Relaxed structures: TlSnSbBr6

Biaxial strain was applied to TlSnSbBr6 in the (0001) plane. Positive strain is tensile. Indices refer to the conventional cell of the ordered crystal (P312). The atoms and the rest of the lattice relaxed, so that the only stress is the imposed one.

TlSnSbBr6 (P312), -1.2% biaxial strain in the (0001) plane, relaxed in HSE06 (VASP):
{"group": "P312", "cell": {"a": 7.396, "c": 7.454}, "sites": [["Br", "6l", 0.3702, 0.0186, 0.2235], ["Sb", "1e", "2/3", "1/3", 0], ["Sn", "1c", "1/3", "2/3", 0], ["Tl", "1b", 0, 0, 0.5]]}

TlSnSbBr6 (P312), -1.2% biaxial strain in the (0001) plane, relaxed in PBEsol (VASP):
{"group": "P312", "cell": {"a": 7.286, "c": 7.168}, "sites": [["Br", "6l", 0.3683, 0.0163, 0.2345], ["Sb", "1e", "2/3", "1/3", 0], ["Sn", "1c", "1/3", "2/3", 0], ["Tl", "1b", 0, 0, 0.5]]}

TlSnSbBr6 (P312), -1.2% biaxial strain in the (0001) plane, relaxed in r2SCAN (VASP):
{"group": "P312", "cell": {"a": 7.369, "c": 7.277}, "sites": [["Br", "6l", 0.3698, 0.0171, 0.2314], ["Sb", "1e", "2/3", "1/3", 0], ["Sn", "1c", "1/3", "2/3", 0], ["Tl", "1b", 0, 0, 0.5]]}

TlSnSbBr6 (P312), -2.4% biaxial strain in the (0001) plane, relaxed in HSE06 (VASP):
{"group": "P312", "cell": {"a": 7.306, "c": 7.593}, "sites": [["Br", "6l", 0.3666, 0.0184, 0.2213], ["Sb", "1e", "2/3", "1/3", 0], ["Sn", "1c", "1/3", "2/3", 0], ["Tl", "1b", 0, 0, 0.5]]}

TlSnSbBr6 (P312), -2.4% biaxial strain in the (0001) plane, relaxed in PBEsol (VASP):
{"group": "P312", "cell": {"a": 7.197, "c": 7.334}, "sites": [["Br", "6l", 0.364, 0.0161, 0.2309], ["Sb", "1e", "2/3", "1/3", 0], ["Sn", "1c", "1/3", "2/3", 0], ["Tl", "1b", 0, 0, 0.5]]}

TlSnSbBr6 (P312), -2.4% biaxial strain in the (0001) plane, relaxed in r2SCAN (VASP):
{"group": "P312", "cell": {"a": 7.28, "c": 7.444}, "sites": [["Br", "6l", 0.3656, 0.0169, 0.228], ["Sb", "1e", "2/3", "1/3", 0], ["Sn", "1c", "1/3", "2/3", 0], ["Tl", "1b", 0, 0, 0.5]]}

TlSnSbBr6 (P312), -3.6% biaxial strain in the (0001) plane, relaxed in HSE06 (VASP):
{"group": "P312", "cell": {"a": 7.216, "c": 7.75}, "sites": [["Br", "6l", 0.3625, 0.0182, 0.2185], ["Sb", "1e", "2/3", "1/3", 0], ["Sn", "1c", "1/3", "2/3", 0], ["Tl", "1b", 0, 0, 0.5]]}

TlSnSbBr6 (P312), -3.6% biaxial strain in the (0001) plane, relaxed in PBEsol (VASP):
{"group": "P312", "cell": {"a": 7.109, "c": 7.498}, "sites": [["Br", "6l", 0.3591, 0.016, 0.2271], ["Sb", "1e", "2/3", "1/3", 0], ["Sn", "1c", "1/3", "2/3", 0], ["Tl", "1b", 0, 0, 0.5]]}

TlSnSbBr6 (P312), -3.6% biaxial strain in the (0001) plane, relaxed in r2SCAN (VASP):
{"group": "P312", "cell": {"a": 7.19, "c": 7.602}, "sites": [["Br", "6l", 0.3614, 0.0167, 0.2249], ["Sb", "1e", "2/3", "1/3", 0], ["Sn", "1c", "1/3", "2/3", 0], ["Tl", "1b", 0, 0, 0.5]]}

TlSnSbBr6 (P312), -3.6% biaxial strain in the (0001) plane, other dimensions held, relaxed in HSE06 (VASP):
{"group": "P312", "cell": {"a": 7.216, "c": 7.311}, "sites": [["Br", "6l", 0.3688, 0.0173, 0.2324], ["Sb", "1e", "2/3", "1/3", 0], ["Sn", "1c", "1/3", "2/3", 0], ["Tl", "1b", 0, 0, 0.5]]}

TlSnSbBr6 (P312), -3.6% biaxial strain in the (0001) plane, other dimensions held, relaxed in PBEsol (VASP):
{"group": "P312", "cell": {"a": 7.109, "c": 7.017}, "sites": [["Br", "6l", 0.37, 0.0148, 0.2455], ["Sb", "1e", "2/3", "1/3", 0], ["Sn", "1c", "1/3", "2/3", 0], ["Tl", "1b", 0, 0, 0.5]]}

TlSnSbBr6 (P312), -3.6% biaxial strain in the (0001) plane, other dimensions held, relaxed in r2SCAN (VASP):
{"group": "P312", "cell": {"a": 7.19, "c": 7.131}, "sites": [["Br", "6l", 0.3701, 0.0156, 0.2412], ["Sb", "1e", "2/3", "1/3", 0], ["Sn", "1c", "1/3", "2/3", 0], ["Tl", "1b", 0, 0, 0.5]]}
